Relaxed structures: Bi3Se4

Sheets with different numbers of (0001) layers were taken from layered Bi3Se4, stacked as in the bulk. Each sheet stands free in vacuum, and its atoms and in-plane lattice relaxed.

Bi3Se4 (R-3m), relaxed in PBE+D3(BJ) (Quantum ESPRESSO):
{"group": "R-3m", "cell": {"a": 4.32, "c": 36.615}, "sites": [["Bi", "3a", 0, 0, 0], ["Bi", "6c", 0, 0, 0.4296], ["Se", "6c", 0, 0, 0.1348], ["Se", "6c", 0, 0, 0.2892]]}
